VSiC2 (P3m1)

This crystal was derived from MoSiC2 (P3m1; itself made from SiC by substitution) by replacing Mo by V.

PBEsol: plane-wave DFT (VASP), gave the structure
MACE-MPA-0: machine-learned potential, relaxed for itself

Computing times, on virtual CPUs of a shared server
Method | k-points | One run
PBEsol (VASP) | 14×14×4 | 2.6 min on 1 CPU
r2SCAN (VASP) | 14×14×4 | 8.4 min on 1 CPU
MACE-MPA-0 | n/a | under 1 s on 1 CPU
One run is the wall time to compute the 8-atom cell from scratch, at fixed geometry with those k-points, plus any analysis of its bands, orbitals and charges, which differs between methods.

The density of states is a broadened average over interpolated bands, and can be 20% or more from the value at the Fermi level itself. The orbitals' densities at the program's own Fermi level add up to more than the PBEsol density of states. Two such values in three are over 10% too low, and some by half. The formation energy's elemental references include diamond-cubic C.

data_VSiC2
_symmetry_space_group_name_H-M 'P3m1'
_symmetry_Int_Tables_number 156
_cell_length_a 3.105
_cell_length_b 3.105
_cell_length_c 10.317
_cell_angle_alpha 90
_cell_angle_beta 90
_cell_angle_gamma 120
loop_
_atom_site_label
_atom_site_fract_x
_atom_site_fract_y
_atom_site_fract_z
C1 0 0 0.2535
C2 0.6667 0.3333 0.7487
C3 0.3333 0.6667 0.5067
C4 0.3333 0.6667 0.9923
Si1 0.6667 0.3333 0.5619
Si2 0.3333 0.6667 0.8068
V1 0 0 0.0665
V2 0.3333 0.6667 0.3117

Formation energy (eV/atom): PBEsol gives 0.000, MACE-MPA-0 gives −0.084
Volume per atom (Å³): PBEsol gives 10.77, MACE-MPA-0 gives 10.99
Bulk modulus (GPa): MACE-MPA-0 gives 190
Density of states at E_F (states/eV per atom): PBEsol gives 0.24

It has no band gap in PBEsol, and the states at the Fermi level are mainly V d.

At 0 K, MACE-MPA-0 finds no imaginary vibration in a supercell of 32 atoms.